Relaxed structures: ZnO

Films of ZnO with (100) faces were cut to different thicknesses. Each has the bulk's composition, and bare surfaces. The in-plane lattice was held at the bulk's, and all atoms relaxed.

The (100) surface of ZnO (P42/mnm), 5.5 Å film, relaxed in PBEsol (VASP):
8
Lattice="5.5276 0 0 0 3.2488 0 0 0 16.5167" pbc="T T F"
O 0.971 1.624 6.703
Zn 4.664 1.624 6.953
Zn 1.82 0 7.123
O 3.743 0 7.192
O 1.784 0 9.325
Zn 3.707 0 9.393
Zn 0.863 1.624 9.564
O 4.556 1.624 9.814

The (100) surface of ZnO (P42/mnm), 8.3 Å film, relaxed in PBEsol (VASP):
12
Lattice="5.5276 0 0 0 3.2488 0 0 0 19.2806" pbc="T T F"
O 0.984 1.624 6.593
Zn 4.692 1.624 6.919
Zn 1.769 0 7.171
O 3.753 0 7.271
O 1.714 0 9.285
Zn 3.67 0 9.351
Zn 0.906 1.624 9.929
O 4.478 1.624 9.996
O 0.989 1.624 12.01
Zn 4.532 1.624 12.109
Zn 1.928 0 12.362
O 3.748 0 12.687

The (100) surface of ZnO (P42/mnm), 11.1 Å film, relaxed in PBEsol (VASP):
16
Lattice="5.5276 0 0 0 3.2488 0 0 0 22.0444" pbc="T T F"
O 1.035 1.624 6.571
Zn 4.746 1.624 6.911
Zn 1.808 0 7.172
O 3.805 0 7.279
O 1.745 0 9.271
Zn 3.704 0 9.345
Zn 0.987 1.624 9.986
O 4.514 1.624 10.022
O 1.014 1.624 12.022
Zn 4.541 1.624 12.058
Zn 1.824 0 12.699
O 3.783 0 12.773
O 1.723 0 14.766
Zn 3.719 0 14.872
Zn 0.782 1.624 15.133
O 4.492 1.624 15.474
